Relaxed structures: W2B

In W2B, one W atom in 16 was replaced by V, Mo or Ta. All runs used one cell of 24 atoms, in which the atoms and the lattice relaxed.

V substituting for W in W2B (I4/mcm), 1 in 16, relaxed in r2SCAN:
{"group": "Imm2", "cell": {"a": 7.854, "b": 9.481, "c": 7.836}, "sites": [["B", "8e", 0.2476, 0.1202, 0.7511], ["B", "8e", 0.2498, 0.1243, 0.2496], ["V", "2a", 0, 0, 0.8289], ["W", "2a", 0, 0, 0.1661], ["W", "2b", 0, 0.5, 0.1694], ["W", "2b", 0, 0.5, 0.8293], ["W", "4c", 0.1693, 0, 0.5004], ["W", "4c", 0.1699, 0.5, 0.5005], ["W", "4d", 0, 0.2469, 0.6725], ["W", "4d", 0, 0.2498, 0.3294], ["W", "8e", 0.1701, 0.2494, 0.9994]]}

V substituting for W in W2B (I4/mcm), 1 in 16, relaxed in PBEsol:
{"group": "Imm2", "cell": {"a": 7.823, "b": 9.458, "c": 7.805}, "sites": [["B", "8e", 0.2475, 0.12, 0.7512], ["B", "8e", 0.2498, 0.1245, 0.2496], ["V", "2a", 0, 0, 0.8289], ["W", "2a", 0, 0, 0.1658], ["W", "2b", 0, 0.5, 0.1693], ["W", "2b", 0, 0.5, 0.8293], ["W", "4c", 0.1692, 0, 0.5002], ["W", "4c", 0.1698, 0.5, 0.5006], ["W", "4d", 0, 0.2467, 0.6725], ["W", "4d", 0, 0.2499, 0.3295], ["W", "8e", 0.1701, 0.2494, 0.9995]]}

Mo substituting for W in W2B (I4/mcm), 1 in 16, relaxed in r2SCAN:
{"group": "Imm2", "cell": {"a": 7.871, "b": 9.51, "c": 7.86}, "sites": [["B", "8e", 0.2497, 0.3748, 0.2501], ["B", "8e", 0.25, 0.3747, 0.75], ["Mo", "2a", 0, 0, 0.8298], ["W", "2a", 0, 0, 0.1685], ["W", "2b", 0, 0.5, 0.17], ["W", "2b", 0, 0.5, 0.8299], ["W", "4c", 0.1697, 0.5, 0.5003], ["W", "4c", 0.1697, 0, 0.4996], ["W", "4d", 0, 0.2495, 0.6703], ["W", "4d", 0, 0.2497, 0.3302], ["W", "8e", 0.1697, 0.25, 0.0001]]}

Mo substituting for W in W2B (I4/mcm), 1 in 16, relaxed in PBEsol:
{"group": "Imm2", "cell": {"a": 7.838, "b": 9.486, "c": 7.828}, "sites": [["B", "8e", 0.2498, 0.3752, 0.2501], ["B", "8e", 0.2499, 0.3748, 0.75], ["Mo", "2a", 0, 0, 0.8298], ["W", "2a", 0, 0, 0.1683], ["W", "2b", 0, 0.5, 0.17], ["W", "2b", 0, 0.5, 0.83], ["W", "4c", 0.1696, 0, 0.4996], ["W", "4c", 0.1697, 0.5, 0.5003], ["W", "4d", 0, 0.2495, 0.6703], ["W", "4d", 0, 0.2497, 0.3302], ["W", "8e", 0.1697, 0.25, 0.0001]]}

Ta substituting for W in W2B (I4/mcm), 1 in 16, relaxed in r2SCAN:
{"group": "Imm2", "cell": {"a": 7.88, "b": 9.537, "c": 7.881}, "sites": [["B", "8e", 0.2486, 0.3708, 0.7495], ["B", "8e", 0.2499, 0.3737, 0.2498], ["Ta", "2a", 0, 0, 0.3314], ["W", "2a", 0, 0, 0.6754], ["W", "2b", 0, 0.5, 0.3301], ["W", "2b", 0, 0.5, 0.6702], ["W", "4c", 0.1698, 0.5, 0.9999], ["W", "4c", 0.171, 0, 0.001], ["W", "4d", 0, 0.2501, 0.8298], ["W", "4d", 0, 0.2513, 0.1687], ["W", "8e", 0.1701, 0.2498, 0.4992]]}

Ta substituting for W in W2B (I4/mcm), 1 in 16, relaxed in PBEsol:
{"group": "Imm2", "cell": {"a": 7.847, "b": 9.518, "c": 7.846}, "sites": [["B", "8e", 0.2485, 0.3712, 0.2496], ["B", "8e", 0.2499, 0.3739, 0.7498], ["Ta", "2a", 0, 0, 0.8316], ["W", "2a", 0, 0, 0.1751], ["W", "2b", 0, 0.5, 0.1701], ["W", "2b", 0, 0.5, 0.83], ["W", "4c", 0.1697, 0.5, 0.4998], ["W", "4c", 0.1709, 0, 0.5009], ["W", "4d", 0, 0.2501, 0.3298], ["W", "4d", 0, 0.2511, 0.6688], ["W", "8e", 0.1701, 0.2499, 0.9992]]}
